Relaxed structures: Hf3ZrC4

In Hf3ZrC4, one Hf atom in 12 (site 1 of 2) was replaced by Sc, Nb or Ta. All runs used one cell of 32 atoms, in which the atoms and the lattice relaxed.

Hf3ZrC4 (P4/mmm), relaxed in r2SCAN:
{"group": "P4/mmm", "cell": {"a": 3.295, "c": 9.314}, "sites": [["C", "1c", 0.5, 0.5, 0], ["C", "1d", 0.5, 0.5, 0.5], ["C", "2g", 0, 0, 0.248], ["Hf", "1a", 0, 0, 0], ["Hf", "2h", 0.5, 0.5, 0.2487], ["Zr", "1b", 0, 0, 0.5]]}

Hf3ZrC4 (P4/mmm), relaxed in HSE06:
{"group": "P4/mmm", "cell": {"a": 3.291, "c": 9.305}, "sites": [["C", "1c", 0.5, 0.5, 0], ["C", "1d", 0.5, 0.5, 0.5], ["C", "2g", 0, 0, 0.2487], ["Hf", "1a", 0, 0, 0], ["Hf", "2h", 0.5, 0.5, 0.2492], ["Zr", "1b", 0, 0, 0.5]]}

Sc substituting for Hf (site 1 of 2) in Hf3ZrC4 (P4/mmm), 1 in 12, relaxed in r2SCAN:
{"group": "I4/mmm", "cell": {"a": 6.589, "c": 18.639}, "sites": [["C", "4e", 0, 0, 0.1252], ["C", "4e", 0, 0, 0.3758], ["C", "8f", 0.25, 0.25, 0.25], ["C", "8g", 0, 0.5, 0.1239], ["C", "8h", 0.2478, 0.2478, 0.5], ["Hf", "2b", 0, 0, 0.5], ["Hf", "4c", 0, 0.5, 0], ["Hf", "16m", 0.2493, 0.2493, 0.124], ["Sc", "2a", 0, 0, 0], ["Zr", "4d", 0, 0.5, 0.25], ["Zr", "4e", 0, 0, 0.2503]]}

Sc substituting for Hf (site 1 of 2) in Hf3ZrC4 (P4/mmm), 1 in 12, relaxed in PBEsol:
{"group": "I4/mmm", "cell": {"a": 6.538, "c": 18.491}, "sites": [["C", "4e", 0, 0, 0.1251], ["C", "4e", 0, 0, 0.3757], ["C", "8f", 0.25, 0.25, 0.25], ["C", "8g", 0, 0.5, 0.1241], ["C", "8h", 0.2482, 0.2482, 0.5], ["Hf", "2b", 0, 0, 0.5], ["Hf", "4c", 0, 0.5, 0], ["Hf", "16m", 0.2494, 0.2494, 0.1241], ["Sc", "2a", 0, 0, 0], ["Zr", "4d", 0, 0.5, 0.25], ["Zr", "4e", 0, 0, 0.2503]]}

Sc substituting for Hf (site 1 of 2) in Hf3ZrC4 (P4/mmm), 1 in 12, relaxed in HSE06:
{"group": "I4/mmm", "cell": {"a": 6.582, "c": 18.618}, "sites": [["C", "4e", 0, 0, 0.1255], ["C", "4e", 0, 0, 0.3755], ["C", "8f", 0.25, 0.25, 0.25], ["C", "8g", 0, 0.5, 0.1242], ["C", "8h", 0.248, 0.248, 0.5], ["Hf", "2b", 0, 0, 0.5], ["Hf", "4c", 0, 0.5, 0], ["Hf", "16m", 0.2493, 0.2493, 0.1242], ["Sc", "2a", 0, 0, 0], ["Zr", "4d", 0, 0.5, 0.25], ["Zr", "4e", 0, 0, 0.2503]]}

Nb substituting for Hf (site 1 of 2) in Hf3ZrC4 (P4/mmm), 1 in 12, relaxed in r2SCAN:
{"group": "I4/mmm", "cell": {"a": 6.573, "c": 18.585}, "sites": [["C", "4e", 0, 0, 0.122], ["C", "4e", 0, 0, 0.3762], ["C", "8f", 0.25, 0.25, 0.25], ["C", "8g", 0, 0.5, 0.1237], ["C", "8h", 0.2469, 0.2469, 0], ["Hf", "2b", 0, 0, 0.5], ["Hf", "4c", 0, 0.5, 0], ["Hf", "16m", 0.2498, 0.2498, 0.1242], ["Nb", "2a", 0, 0, 0], ["Zr", "4d", 0, 0.5, 0.25], ["Zr", "4e", 0, 0, 0.2499]]}

Nb substituting for Hf (site 1 of 2) in Hf3ZrC4 (P4/mmm), 1 in 12, relaxed in PBEsol:
{"group": "I4/mmm", "cell": {"a": 6.523, "c": 18.442}, "sites": [["C", "4e", 0, 0, 0.1222], ["C", "4e", 0, 0, 0.376], ["C", "8f", 0.25, 0.25, 0.25], ["C", "8g", 0, 0.5, 0.1238], ["C", "8h", 0.2469, 0.2469, 0], ["Hf", "2b", 0, 0, 0.5], ["Hf", "4c", 0, 0.5, 0], ["Hf", "16m", 0.2498, 0.2498, 0.1242], ["Nb", "2a", 0, 0, 0], ["Zr", "4d", 0, 0.5, 0.25], ["Zr", "4e", 0, 0, 0.2497]]}

Nb substituting for Hf (site 1 of 2) in Hf3ZrC4 (P4/mmm), 1 in 12, relaxed in HSE06:
{"group": "I4/mmm", "cell": {"a": 6.562, "c": 18.561}, "sites": [["C", "4e", 0, 0, 0.1219], ["C", "4e", 0, 0, 0.3759], ["C", "8f", 0.25, 0.25, 0.25], ["C", "8g", 0, 0.5, 0.124], ["C", "8h", 0.2461, 0.2461, 0], ["Hf", "2b", 0, 0, 0.5], ["Hf", "4c", 0, 0.5, 0], ["Hf", "16m", 0.2498, 0.2498, 0.1243], ["Nb", "2a", 0, 0, 0], ["Zr", "4d", 0, 0.5, 0.25], ["Zr", "4e", 0, 0, 0.2499]]}

Ta substituting for Hf (site 1 of 2) in Hf3ZrC4 (P4/mmm), 1 in 12, relaxed in r2SCAN:
{"group": "I4/mmm", "cell": {"a": 6.57, "c": 18.58}, "sites": [["C", "4e", 0, 0, 0.1214], ["C", "4e", 0, 0, 0.3763], ["C", "8f", 0.25, 0.25, 0.25], ["C", "8g", 0, 0.5, 0.1237], ["C", "8h", 0.2458, 0.2458, 0], ["Hf", "2b", 0, 0, 0.5], ["Hf", "4c", 0, 0.5, 0], ["Hf", "16m", 0.2499, 0.2499, 0.1242], ["Ta", "2a", 0, 0, 0], ["Zr", "4d", 0, 0.5, 0.25], ["Zr", "4e", 0, 0, 0.2497]]}

Ta substituting for Hf (site 1 of 2) in Hf3ZrC4 (P4/mmm), 1 in 12, relaxed in PBEsol:
{"group": "I4/mmm", "cell": {"a": 6.521, "c": 18.439}, "sites": [["C", "4e", 0, 0, 0.1217], ["C", "4e", 0, 0, 0.376], ["C", "8f", 0.25, 0.25, 0.25], ["C", "8g", 0, 0.5, 0.1239], ["C", "8h", 0.246, 0.246, 0], ["Hf", "2b", 0, 0, 0.5], ["Hf", "4c", 0, 0.5, 0], ["Hf", "16m", 0.2499, 0.2499, 0.1243], ["Ta", "2a", 0, 0, 0], ["Zr", "4d", 0, 0.5, 0.25], ["Zr", "4e", 0, 0, 0.2496]]}

Ta substituting for Hf (site 1 of 2) in Hf3ZrC4 (P4/mmm), 1 in 12, relaxed in HSE06:
{"group": "I4/mmm", "cell": {"a": 6.561, "c": 18.561}, "sites": [["C", "4e", 0, 0, 0.1215], ["C", "4e", 0, 0, 0.376], ["C", "8f", 0.25, 0.25, 0.25], ["C", "8g", 0, 0.5, 0.124], ["C", "8h", 0.2454, 0.2454, 0], ["Hf", "2b", 0, 0, 0.5], ["Hf", "4c", 0, 0.5, 0], ["Hf", "16m", 0.2499, 0.2499, 0.1244], ["Ta", "2a", 0, 0, 0], ["Zr", "4d", 0, 0.5, 0.25], ["Zr", "4e", 0, 0, 0.2497]]}
